Trigonal NiGaGe2O6 from first principles

This crystal was modelled from NiGaPb2O6 (R3) by replacing Pb by Ge.

The geometry is from r2SCAN (VASP, 520 eV cutoff) under symmetry constraints. Values from PBEsol (VASP) and the machine-learned potential CHGNet 0.3.0 follow a separate relaxation.

Computing times, on virtual CPUs of a shared Intel Xeon server
Method | k-points | One run
r2SCAN (VASP) | 7×7×7 | not given
PBEsol (VASP) | 7×7×7 | not given
TM (VASP) | 7×7×7 | not given
CHGNet 0.3.0 | n/a | under 1 s on 1 CPU
PBEsol+DMFT (w2dynamics) | 8×8×8 | 11 min on 8 CPUs
One run is the wall time to compute the 10-atom cell from scratch, at fixed geometry with those k-points, plus any analysis of its bands, orbitals and charges, which differs between methods. DMFT's k-points and times are for primitive cells, which can have fewer atoms, and one run covers its bands and all the iterations of its loop.

A machine-learned potential finds that this structure, once disturbed, distorts and gains at least 27 meV per atom. r2SCAN tends to overstate a metal's moments. r2SCAN often misses the gap of magnetic compounds like this one. The density of states is a broadened average over interpolated bands, and can be 20% or more from the value at the Fermi level itself. The spins were started parallel, and another order may lie lower.

data_NiGaGe2O6
_symmetry_space_group_name_H-M 'R3'
_symmetry_Int_Tables_number 146
_cell_length_a 5.025
_cell_length_b 5.025
_cell_length_c 13.868
_cell_angle_alpha 90
_cell_angle_beta 90
_cell_angle_gamma 120
loop_
_atom_site_label
_atom_site_fract_x
_atom_site_fract_y
_atom_site_fract_z
O1 0.0117 0.6443 0.2835
O2 0.0007 0.304 0.1074
Ni1 0 0 0.2171
Ga1 0 0 0.7088
Ge1 0 0 0.01
Ge2 0 0 0.4997

At 0 K, CHGNet 0.3.0 finds no imaginary vibration in a supercell of 80 atoms.

Property | Method and value
Formation energy (eV/atom) | r2SCAN gives −1.559, PBEsol gives −1.433
Spin moment per atom (μB) | r2SCAN gives 0.18, PBEsol gives 0.15
Volume per atom (Å³) | r2SCAN gives 10.11, PBEsol gives 9.92, CHGNet 0.3.0 gives 10.45
Bulk modulus (GPa) | CHGNet 0.3.0 gives 150
Density of states at E_F (states/eV per atom) | r2SCAN gives 0.21, PBEsol gives 0.38

It has no band gap in r2SCAN, and the states at the Fermi level are mainly O p and Ge s. The hybrid HSE06 in the program VASP has no result, as it failed a test of convergence. Dynamical mean-field theory (PBEsol+DMFT in w2dynamics; U = 8.9 eV and J = 0.93 eV on Ni d; a static U of 8 eV on O p) describes the paramagnet at 600 K. Such results depend on U and J, and some true Mott insulators stay metals. The paramagnet is a metal whose carriers scatter off the localised d electrons of Ni, so no mass enhancement is given. It has unscreened d moments of up to 1.9 μB.